Relaxed structures: WMoS4

Sheets with different numbers of (100) layers were taken from layered WMoS4, stacked as in the bulk. Indices refer to the conventional cell of the ordered crystal (C2/m). On the hexagonal axes of the simpler crystal in which Mo and W aren't told apart, (100) is of the type {0001}. Each sheet stands free in vacuum, and its atoms and in-plane lattice relaxed.

WMoS4 (C2/m), relaxed in vdW-DF-cx (SIESTA):
{"group": "C2/m", "cell": {"a": 25.088, "b": 3.16, "c": 5.474, "beta": 102.59}, "sites": [["Mo", "4i", 0.125, 0.5, 0.2927], ["S", "4i", 0.0605, 0, 0.3942], ["S", "4i", 0.0605, 0.5, 0.8939], ["S", "4i", 0.1895, 0.5, 0.0228], ["S", "4i", 0.1895, 0, 0.523], ["W", "4i", 0.125, 0, 0.7907]]}

A sheet of WMoS4 (C2/m), 1 layer, relaxed in vdW-DF-cx (SIESTA):
6
Lattice="5.4713 0 0 0 3.158 0 0 0 16.1393" pbc="T T F"
S 1.824 0 6.489
S 4.559 1.579 6.49
W 3.642 0 8.07
Mo 0.917 1.579 8.07
S 4.559 1.579 9.649
S 1.824 0 9.65

A sheet of WMoS4 (C2/m), 2 layers, relaxed in vdW-DF-cx (SIESTA):
12
Lattice="5.4722 0 0 0 3.1587 0 0 0 22.1871" pbc="T T F"
S 1.825 0 6.458
S 4.56 1.579 6.459
W 3.642 0 8.039
Mo 0.918 1.579 8.038
S 1.825 0 9.619
S 4.56 1.579 9.618
S 3.645 0 12.569
S 0.907 1.579 12.568
Mo 1.815 0 14.149
W 4.562 1.579 14.149
S 3.644 0 15.728
S 0.907 1.579 15.729
